Relaxed structures: CaPb2SnTe4

In CaPb2SnTe4, a fraction x of the Te atoms was replaced by S. Every composition used one cell of 8 atoms with 4 of these sites, and the atoms and the lattice relaxed.

CaPb2SnTe4 (P2/m), relaxed in r2SCAN (VASP):
{"group": "P2/m", "cell": {"a": 7.929, "b": 4.567, "c": 7.934, "beta": 109.42}, "sites": [["Ca", "1a", 0, 0, 0], ["Pb", "1e", 0.5, 0.5, 0], ["Pb", "1g", 0.5, 0, 0.5], ["Sn", "1f", 0, 0.5, 0.5], ["Te", "2m", 0.2419, 0, 0.7474], ["Te", "2n", 0.2418, 0.5, 0.2475]]}

CaPb2SnTe4 (P2/m), relaxed in mBEEF (VASP):
{"group": "P2/m", "cell": {"a": 7.918, "b": 4.559, "c": 7.922, "beta": 109.48}, "sites": [["Ca", "1a", 0, 0, 0], ["Pb", "1e", 0.5, 0.5, 0], ["Pb", "1g", 0.5, 0, 0.5], ["Sn", "1f", 0, 0.5, 0.5], ["Te", "2m", 0.2431, 0, 0.7466], ["Te", "2n", 0.2439, 0.5, 0.2494]]}

CaPb2SnTe3S (Pm), relaxed in PBEsol (VASP):
{"group": "Pm", "cell": {"a": 7.676, "b": 4.4, "c": 7.692, "beta": 109.11}, "sites": [["Ca", "1a", 0.0124, 0, 0.9777], ["Pb", "1a", 0.4912, 0, 0.4994], ["Pb", "1b", 0.4993, 0.5, 0.0052], ["S", "1a", 0.2247, 0, 0.739], ["Sn", "1b", 0.0304, 0.5, 0.5379], ["Te", "1a", 0.7541, 0, 0.2495], ["Te", "1b", 0.2343, 0.5, 0.2425], ["Te", "1b", 0.7537, 0.5, 0.7487]]}

CaPb2SnTe3S (Pm), relaxed in HSE06 (VASP):
{"group": "Pm", "cell": {"a": 7.803, "b": 4.432, "c": 7.831, "beta": 108.67}, "sites": [["Ca", "1a", 0.9793, 0, 0.012], ["Pb", "1a", 0.495, 0, 0.4965], ["Pb", "1b", 0.0102, 0.5, 0.5045], ["S", "1a", 0.7351, 0, 0.2133], ["Sn", "1b", 0.5443, 0.5, 0.0339], ["Te", "1a", 0.2446, 0, 0.7468], ["Te", "1b", 0.2432, 0.5, 0.2381], ["Te", "1b", 0.7483, 0.5, 0.7548]]}

CaPb2SnTe2S2 (P2/m), unstable to distortion according to a learned potential, relaxed in PBEsol (VASP):
{"group": "P2/m", "cell": {"a": 7.526, "b": 4.312, "c": 7.53, "beta": 109.46}, "sites": [["Ca", "1a", 0, 0, 0], ["Pb", "1f", 0, 0.5, 0.5], ["Pb", "1g", 0.5, 0, 0.5], ["S", "2n", 0.2444, 0.5, 0.2366], ["Sn", "1e", 0.5, 0.5, 0], ["Te", "2m", 0.2525, 0, 0.7586]]}

CaPb2SnTe2S2 (P2/m), unstable to distortion according to a learned potential, relaxed in mBEEF (VASP):
{"group": "P2/m", "cell": {"a": 7.626, "b": 4.367, "c": 7.632, "beta": 109.99}, "sites": [["Ca", "1a", 0, 0, 0], ["Pb", "1f", 0, 0.5, 0.5], ["Pb", "1g", 0.5, 0, 0.5], ["S", "2n", 0.2432, 0.5, 0.2361], ["Sn", "1e", 0.5, 0.5, 0], ["Te", "2m", 0.2536, 0, 0.7561]]}

CaPb2SnTe2S2 (P2/m), unstable to distortion according to a learned potential, relaxed in HSE06 (VASP):
{"group": "P2/m", "cell": {"a": 7.601, "b": 4.373, "c": 7.604, "beta": 109.57}, "sites": [["Ca", "1a", 0, 0, 0], ["Pb", "1f", 0, 0.5, 0.5], ["Pb", "1g", 0.5, 0, 0.5], ["S", "2n", 0.2442, 0.5, 0.2376], ["Sn", "1e", 0.5, 0.5, 0], ["Te", "2m", 0.2524, 0, 0.7584]]}

CaPb2SnTeS3 (Pm), relaxed in PBEsol (VASP):
{"group": "Pm", "cell": {"a": 7.327, "b": 4.213, "c": 7.357, "beta": 109.88}, "sites": [["Ca", "1a", 0.012, 0, 0.9883], ["Pb", "1a", 0.4876, 0, 0.4996], ["Pb", "1b", 0.4772, 0.5, 0.9914], ["S", "1a", 0.2338, 0, 0.7511], ["S", "1b", 0.2485, 0.5, 0.2329], ["S", "1b", 0.7742, 0.5, 0.75], ["Sn", "1b", 0.0066, 0.5, 0.5347], ["Te", "1a", 0.7601, 0, 0.252]]}

CaPb2SnTeS3 (Pm), relaxed in HSE06 (VASP):
{"group": "Pm", "cell": {"a": 7.457, "b": 4.254, "c": 7.486, "beta": 110.23}, "sites": [["Ca", "1a", 0.0106, 0, 0.9881], ["Pb", "1a", 0.4867, 0, 0.4912], ["Pb", "1b", 0.4749, 0.5, 0.9934], ["S", "1a", 0.2308, 0, 0.755], ["S", "1b", 0.256, 0.5, 0.2291], ["S", "1b", 0.7793, 0.5, 0.748], ["Sn", "1b", 0.0036, 0.5, 0.5424], ["Te", "1a", 0.7581, 0, 0.2529]]}

CaPb2SnS4 (P2/m), relaxed in PBEsol (VASP):
{"group": "P2/m", "cell": {"a": 7.117, "b": 4.101, "c": 7.119, "beta": 109.38}, "sites": [["Ca", "1a", 0, 0, 0], ["Pb", "1e", 0.5, 0.5, 0], ["Pb", "1g", 0.5, 0, 0.5], ["S", "2m", 0.2383, 0, 0.7495], ["S", "2n", 0.236, 0.5, 0.2426], ["Sn", "1f", 0, 0.5, 0.5]]}

CaPb2SnS4 (P2/m), relaxed in mBEEF (VASP):
{"group": "P2/m", "cell": {"a": 7.224, "b": 4.16, "c": 7.227, "beta": 109.36}, "sites": [["Ca", "1a", 0, 0, 0], ["Pb", "1f", 0, 0.5, 0.5], ["Pb", "1g", 0.5, 0, 0.5], ["S", "2m", 0.2504, 0, 0.7599], ["S", "2n", 0.2433, 0.5, 0.238], ["Sn", "1e", 0.5, 0.5, 0]]}

CaPb2SnS4 (P2/m), relaxed in HSE06 (VASP):
{"group": "P2/m", "cell": {"a": 7.195, "b": 4.144, "c": 7.196, "beta": 109.36}, "sites": [["Ca", "1a", 0, 0, 0], ["Pb", "1f", 0, 0.5, 0.5], ["Pb", "1g", 0.5, 0, 0.5], ["S", "2m", 0.2502, 0, 0.7607], ["S", "2n", 0.2429, 0.5, 0.2372], ["Sn", "1e", 0.5, 0.5, 0]]}
